Tetragonal BaHfAu4Al4 from first principles

BaHfAu4Al4 was modelled from BaZrAu4Al4 (P4mm; itself made from EuAu2Al2 by substitution) by replacing Zr by Hf.

Method
We optimised the atoms and lattice with plane-wave PBE in VASP, keeping the symmetry. For comparison we relaxed it with the machine-learned potential PET-OMat-S.

Computing times, on virtual CPUs of a shared server
Method | k-points | One run
PBE (VASP) | 8×8×3 | 3.4 min on 1 CPU
PET-OMat-S | n/a | under 1 s on 1 CPU
One run is the wall time to compute the 10-atom cell from scratch, at fixed geometry with those k-points, plus any analysis of its bands, orbitals and charges, which differs between methods.

The density of states is a broadened average over interpolated bands, and can be 20% or more from the value at the Fermi level itself.

Properties
Property | Method and value
Formation energy (eV/atom) | PBE gives −0.470, PET-OMat-S gives −0.464
Volume per atom (Å³) | PBE gives 20.62, PET-OMat-S gives 20.64
Bulk modulus (GPa) | PET-OMat-S gives 81
Density of states at E_F (states/eV per atom) | PBE gives 0.50

It has no band gap in PBE.

Stability
At 0 K, PET-OMat-S finds no imaginary vibration in a supercell of 40 atoms.

Structure
The crystal is tetragonal, P4mm (No. 99), with a = 4.397 Å, c = 10.668 Å. Its sites are Al 1a (0, 0, 0.1382), 1b (1/2, 1/2, 0.8869), 2c (0, 1/2, 0.4792); Hf 1b (1/2, 1/2, 0.2447); Ba 1a (0, 0, 0.7505); Au 1a (0, 0, 0.3618), 1b (1/2, 1/2, 0.6191), 2c (0, 1/2, 0.0202).